Computed properties of KNa2AsO4 (I-42m)

KNa2AsO4 was derived from KAg2AsO4 (I-42m) by replacing Ag by Na.

Method
We optimised the atoms and lattice with plane-wave PBEsol in our DFT code, keeping the symmetry. We then ran the hybrid HSE06 (VASP) on the result. For comparison we relaxed it with the machine-learned potential SevenNet-l3i5.

Computing times, on virtual CPUs of a shared Intel Xeon (Granite Rapids) server
Method | k-points | One run
PBEsol (our DFT code) | 6×6×6 | 29 s on 1 CPU
HSE06 (VASP) | 3×3×3 | not given
SevenNet-l3i5 | n/a | under 1 s on 1 CPU
One run is the wall time to compute the 8-atom cell from scratch, at fixed geometry with those k-points, plus any analysis of its bands, orbitals and charges, which differs between methods.

Properties
Property | PBEsol | HSE06 | SevenNet-l3i5
Band gap (eV) | 3.63 | 5.48 | n/a
Formation energy (eV/atom) | −1.754 | n/a | −1.726
Volume per atom (Å³) | 14.99 | n/a | 15.84
Bulk modulus (GPa) | 43 | n/a | 40
Harmonic-mean electron mass (m_e) | 0.448 | n/a | n/a
Shear modulus (GPa) | 20 | n/a | 19
Debye temperature from elasticity (K) | 346 | n/a | 335
Highest TO phonon at Γ (cm⁻¹) | 770 | n/a | 755

In PBEsol the gap is indirect; the valence edge is mainly O p.

Stability
At 0 K, PBEsol finds no imaginary vibration at the zone centre.

Structure
The crystal is tetragonal (I-42m). Its primitive cell in extended XYZ format, in Å:
8
Lattice="-2.864 2.864 3.6542 2.864 -2.864 3.6542 2.864 2.864 -3.6542" pbc="T T T"
O -1.865 1.865 2.692
O 1.865 1.865 4.616
O 0.999 0.999 0.962
O 1.865 -1.865 2.692
K 0 0 3.654
As 0 0 0
Na 0 2.864 1.827
Na 2.864 0 1.827

K has 8 O at 2.81 to 3.04 Å; Na has 4 O at 2.29 Å; As has 4 O at 1.71 Å.